Relaxed structures: Mg2SeSO2

In Mg2SeSO2, every Mg atom was replaced by Be, Ca or Sr. Each began in the structure of Mg2SeSO2, and the atoms and the lattice relaxed within its symmetry.

Mg2SeSO2 (R3m), unstable to distortion according to a learned potential, relaxed in PBEsol (VASP):
{"group": "R3m", "cell": {"a": 3.544, "c": 24.772}, "sites": [["Mg", "3a", 0, 0, 0.4932], ["Mg", "3a", 0, 0, 0.983], ["O", "3a", 0, 0, 0.2901], ["O", "3a", 0, 0, 0.7955], ["S", "3a", 0, 0, 0.2191], ["Se", "3a", 0, 0, 0.7191]]}
